Relaxed structures: VNbO4

The crystal structure of VNbO4 was changed from Pc to I-4m2 or Cmmm. The composition was held, and the atoms and the lattice relaxed within each structure's symmetry.

VNbO4 (Pc), spin-polarized, relaxed in PBEsol (VASP):
{"group": "Pc", "cell": {"a": 5.535, "b": 4.699, "c": 5.542, "beta": 115.69}, "sites": [["Nb", "2a", 0.7604, 0.2598, 0.2636], ["O", "2a", 0.0976, 0.4558, 0.3924], ["O", "2a", 0.3953, 0.0487, 0.0966], ["O", "2a", 0.5952, 0.445, 0.8957], ["O", "2a", 0.8954, 0.047, 0.5979], ["V", "2a", 0.2561, 0.2369, 0.7537]]}

VNbO4 (I-4m2), spin-polarized, relaxed in PBEsol (VASP):
{"group": "I-4m2", "cell": {"a": 3.857, "c": 9.641}, "sites": [["Nb", "2c", 0, 0.5, 0.25], ["O", "4e", 0, 0, 0.2097], ["O", "4f", 0, 0.5, 0.0421], ["V", "2a", 0, 0, 0]]}
